Relaxed structures: ZnIn2SSe3

One point defect at a time was put into ZnIn2SSe3: S vacancy; Se-on-S antisite. The perfect cell has 35 atoms. Its lattice was held, and the atoms relaxed.

ZnIn2SSe3 (P1), relaxed in r2SCAN+rVV10:
35
Lattice="2.7735 -8.4347 -5.7301 -8.4507 -2.7533 -5.7269 -2.6962 8.5283 -5.6948" pbc="T T T"
In -8.302 0.134 -14.242
S -6.844 -4.124 -12.852
Se -4.322 -1.401 -12.933
S -6.787 1.525 -12.839
Zn -5.618 -5.539 -11.449
In -8.36 -2.757 -11.426
In -2.72 -2.773 -11.421
Zn -5.561 0.11 -11.435
In -8.304 2.892 -11.412
Se -4.144 -10.031 -9.925
Se -7.099 -6.779 -9.916
Se -4.087 -4.382 -9.911
Se -7.042 -1.13 -9.902
Se -1.402 -1.146 -9.897
Se -9.671 1.283 -9.903
Se -4.03 1.267 -9.898
Se -6.985 4.519 -9.889
In 0.092 -2.761 -8.528
In -5.548 -2.745 -8.534
In -5.491 2.904 -8.52
Se -7.209 -4.265 -7.23
Se -1.569 -4.281 -7.225
Se -7.152 1.384 -7.217
Se -1.512 1.368 -7.211
S 1.55 -7.019 -7.139
S -4.034 -1.354 -7.131
S -3.977 4.295 -7.117
In 0.033 -5.652 -5.712
Zn -8.448 -2.753 -5.732
Zn -2.808 -2.769 -5.727
In -5.55 0.013 -5.704
Zn -2.751 2.88 -5.713
Se -1.277 -1.613 -4.189
Se -4.232 1.64 -4.18
In -2.738 0.025 -2.812

A neutral S vacancy in ZnIn2SSe3 (P1), 35-atom cell, relaxed in HSE06:
34
Lattice="2.8019 -8.5173 -5.7874 -8.5546 -2.7916 -5.776 -2.7052 8.6317 -5.772" pbc="T T T"
In -8.5 0.114 -14.452
Se -4.297 -1.326 -13.104
S -6.951 1.438 -12.997
S -7.037 -4.153 -12.925
Zn -5.715 -5.61 -11.604
In -2.768 -2.782 -11.618
Zn -5.646 0.049 -11.555
In -8.325 2.86 -11.526
Zn -10.816 5.459 -11.236
Se -4.175 -4.364 -10.083
Se -1.371 -1.158 -10.077
Se -4.083 1.314 -10.122
Se -4.124 -10.042 -9.995
Se -7.124 -1.169 -9.966
Se -9.839 1.368 -10.003
Se -7.042 4.519 -10.002
In -5.481 2.926 -8.676
In -5.572 -2.753 -8.619
In 0.036 -2.774 -8.562
Se -7.199 -4.37 -7.323
Se -7.161 1.445 -7.32
Se -1.52 1.406 -7.262
Se -1.611 -4.202 -7.208
S -4.044 4.347 -7.221
S -4.11 -1.39 -7.145
In 0.049 -6.044 -6.209
In -5.578 0.077 -5.785
Zn -2.809 2.941 -5.779
In 0.037 0.024 -5.689
Zn -2.821 -2.702 -5.628
Se 1.328 -4.35 -4.562
Se -4.317 1.719 -4.258
Se -1.42 -1.347 -4.052
In -2.77 0.428 -2.545

A neutral S vacancy in ZnIn2SSe3 (P1), 35-atom cell, relaxed in PBEsol:
34
Lattice="2.7604 -8.3879 -5.7082 -8.4115 -2.7409 -5.7013 -2.6726 8.4949 -5.6883" pbc="T T T"
In -8.364 0.137 -14.249
Se -4.289 -1.338 -12.956
S -6.85 -4.047 -12.791
S -6.78 1.474 -12.845
Zn -5.617 -5.511 -11.447
In -2.734 -2.749 -11.448
Zn -5.561 0.065 -11.404
In -8.205 2.842 -11.364
Zn -10.693 5.388 -11.098
Se -3.984 1.236 -9.951
Se -1.506 -6.653 -9.864
Se -4.077 -4.369 -9.903
Se -1.406 -1.091 -9.894
Se -4.027 -9.93 -9.83
Se -7.05 -1.078 -9.809
Se -9.647 1.289 -9.84
Se -6.972 4.521 -9.823
In -5.394 2.888 -8.564
In -5.491 -2.701 -8.512
In 0.039 -2.737 -8.445
Se -7.156 -4.318 -7.26
Se -7.1 1.398 -7.245
Se -1.561 1.352 -7.194
Se -1.627 -4.186 -7.128
S -3.975 -1.337 -7.084
S -3.923 4.313 -7.141
In 0.099 -5.968 -6.121
In -5.479 0.08 -5.708
Zn -2.768 2.892 -5.697
Zn -2.773 -2.668 -5.563
In 0.04 0.024 -5.624
Se 1.257 -4.213 -4.469
Se -1.346 -1.413 -3.981
In -2.684 0.388 -2.514

A neutral S vacancy in ZnIn2SSe3 (P1), 35-atom cell, relaxed in r2SCAN:
34
Lattice="2.7927 -8.4938 -5.7773 -8.5184 -2.778 -5.7707 -2.708 8.5946 -5.748" pbc="T T T"
In -8.478 0.123 -14.415
Se -4.307 -1.333 -13.073
S -6.906 1.443 -12.971
S -6.982 -4.134 -12.917
Zn -5.699 -5.589 -11.582
In -2.768 -2.789 -11.589
Zn -5.633 0.049 -11.531
In -8.301 2.849 -11.493
Zn -10.801 5.436 -11.214
Se -4.166 -4.382 -10.054
Se -4.074 1.284 -10.091
Se -4.119 -10.024 -9.983
Se -1.387 -1.15 -10.043
Se -7.032 4.521 -9.965
Se -7.109 -1.15 -9.947
In -5.465 2.914 -8.655
In -5.553 -2.742 -8.606
In 0.031 -2.775 -8.54
Se -7.194 -4.357 -7.315
Se -7.157 1.437 -7.298
Se -1.622 -4.205 -7.187
Se -1.543 1.393 -7.242
S -4.011 4.332 -7.202
S -4.068 -1.381 -7.141
In 0.076 -6.03 -6.194
In -5.551 0.076 -5.774
Zn -2.807 2.925 -5.761
In 0.036 0.014 -5.682
Zn -2.814 -2.698 -5.624
Se 1.302 -4.303 -4.537
Se -4.298 1.717 -4.235
Se -1.288 4.116 -4.206
Se -1.407 -1.384 -4.048
In -2.73 0.416 -2.539

A neutral Se-on-S antisite in ZnIn2SSe3 (P1), 35-atom cell, relaxed in HSE06:
35
Lattice="2.8019 -8.5173 -5.7874 -8.5546 -2.7916 -5.776 -2.7052 8.6317 -5.772" pbc="T T T"
In -8.388 0.143 -14.392
Se -4.318 -1.391 -13.06
S -6.977 -4.199 -12.957
S -6.894 1.516 -12.952
Zn -5.684 -5.595 -11.555
Zn -5.603 0.115 -11.558
In -8.466 -2.788 -11.544
In -2.739 -2.786 -11.541
In -8.38 2.919 -11.533
Zn -11.207 5.801 -11.508
Se -4.189 -10.09 -10.01
Se -7.161 -6.868 -10.003
Se -4.142 -4.378 -10.036
Se -7.089 -1.185 -10.037
Se -1.377 -1.183 -10.021
Se -9.797 1.339 -10.032
Se -4.083 1.341 -10.02
Se -7.029 4.539 -10.025
In -5.618 -2.784 -8.621
In 0.093 -2.794 -8.615
In -5.553 2.946 -8.609
Se 1.614 -7.032 -7.255
Se -7.245 -4.311 -7.279
Se -1.563 -4.3 -7.29
Se -7.199 1.429 -7.284
Se -1.476 1.414 -7.288
S -4.143 -1.39 -7.187
S -4.06 4.323 -7.175
Zn -2.854 -2.797 -5.797
In -5.631 0.015 -5.77
Zn -2.773 2.91 -5.784
In 0.004 -5.67 -5.736
Se -1.316 -1.594 -4.273
Se -4.265 1.619 -4.264
In -2.795 0.004 -2.865

A neutral Se-on-S antisite in ZnIn2SSe3 (P1), 35-atom cell, relaxed in PBEsol:
35
Lattice="2.7604 -8.3879 -5.7082 -8.4115 -2.7409 -5.7013 -2.6726 8.4949 -5.6883" pbc="T T T"
In -8.255 0.144 -14.197
Se -4.317 -1.411 -12.908
S -6.798 -4.094 -12.812
S -6.721 1.53 -12.806
Zn -5.593 -5.505 -11.398
In -8.327 -2.74 -11.388
In -2.695 -2.744 -11.382
Zn -5.517 0.115 -11.401
In -8.248 2.877 -11.378
Zn -11.033 5.717 -11.348
Se -4.04 -4.374 -9.868
Se -7.013 -1.1 -9.867
Se -9.607 1.261 -9.866
Se -3.988 1.254 -9.851
Se -6.961 4.531 -9.853
Se -4.078 -9.994 -9.844
Se -7.078 -6.695 -9.836
Se -1.397 -1.105 -9.847
In 0.088 -2.753 -8.496
In -5.525 -2.737 -8.508
In -5.464 2.903 -8.494
Se 1.654 -6.889 -7.187
Se -7.186 -4.271 -7.212
Se -1.599 -4.27 -7.22
Se -7.144 1.378 -7.213
Se -1.52 1.355 -7.215
S -4.011 -1.33 -7.121
S -3.933 4.293 -7.107
In 0.009 -5.584 -5.661
Zn -2.809 -2.752 -5.72
In -5.539 0.018 -5.693
Zn -2.736 2.865 -5.703
Se -1.262 -1.634 -4.184
Se -4.235 1.656 -4.171
In -2.75 0.004 -2.825

A neutral Se-on-S antisite in ZnIn2SSe3 (P1), 35-atom cell, relaxed in r2SCAN:
35
Lattice="2.7927 -8.4938 -5.7773 -8.5184 -2.778 -5.7707 -2.708 8.5946 -5.748" pbc="T T T"
In -8.362 0.136 -14.36
Se -4.334 -1.404 -13.026
S -6.926 -4.18 -12.939
S -6.849 1.512 -12.93
Zn -5.667 -5.577 -11.534
In -8.434 -2.782 -11.522
In -2.732 -2.787 -11.513
Zn -5.591 0.11 -11.532
In -8.353 2.903 -11.507
Zn -11.176 5.778 -11.477
Se -4.168 -10.081 -9.992
Se -7.138 -6.828 -9.985
Se -4.13 -4.391 -10.01
Se -7.071 -1.165 -10.011
Se -1.386 -1.171 -9.987
Se -9.764 1.311 -10.008
Se -4.077 1.304 -9.988
Se -7.019 4.536 -9.993
In -5.596 -2.775 -8.605
In 0.089 -2.792 -8.593
In -5.535 2.935 -8.587
Se -7.236 -4.298 -7.269
Se -1.581 -4.295 -7.274
Se -7.195 1.422 -7.266
Se -1.501 1.398 -7.265
Se 1.627 -7.011 -7.245
S -4.102 -1.379 -7.18
S -4.024 4.314 -7.162
Zn -2.846 -2.787 -5.788
In -5.609 0.014 -5.76
Zn -2.772 2.898 -5.768
In 0.005 -5.658 -5.727
Se -1.313 -1.615 -4.259
Se -4.258 1.63 -4.249
In -2.786 0.003 -2.859

A neutral Se-on-S antisite in ZnIn2SSe3 (P1), 35-atom cell, relaxed in r2SCAN+rVV10:
35
Lattice="2.7735 -8.4347 -5.7301 -8.4507 -2.7533 -5.7269 -2.6962 8.5283 -5.6948" pbc="T T T"
In -8.301 0.135 -14.241
S -6.85 -4.13 -12.852
Se -4.327 -1.417 -12.926
S -6.776 1.519 -12.841
Zn -5.624 -5.535 -11.44
In -8.369 -2.761 -11.429
In -2.713 -2.771 -11.415
Zn -5.553 0.109 -11.436
In -8.292 2.881 -11.414
Zn -11.099 5.736 -11.379
Se -4.118 -10.028 -9.897
Se -7.1 -6.759 -9.889
Se -4.084 -4.383 -9.91
Se -7.038 -1.136 -9.914
Se -1.4 -1.149 -9.882
Se -9.676 1.283 -9.912
Se -4.037 1.269 -9.885
Se -6.99 4.52 -9.892
In -5.553 -2.752 -8.537
In 0.088 -2.776 -8.52
In -5.495 2.916 -8.515
Se 1.636 -6.948 -7.2
Se -7.2 -4.279 -7.225
Se -1.589 -4.283 -7.227
Se -7.161 1.399 -7.22
Se -1.514 1.368 -7.215
S -4.047 -1.348 -7.141
S -3.973 4.302 -7.118
In 0.007 -5.621 -5.68
Zn -2.824 -2.766 -5.742
In -5.566 0.014 -5.715
Zn -2.756 2.876 -5.718
Se -1.289 -1.627 -4.207
Se -4.246 1.636 -4.196
In -2.766 0.002 -2.836
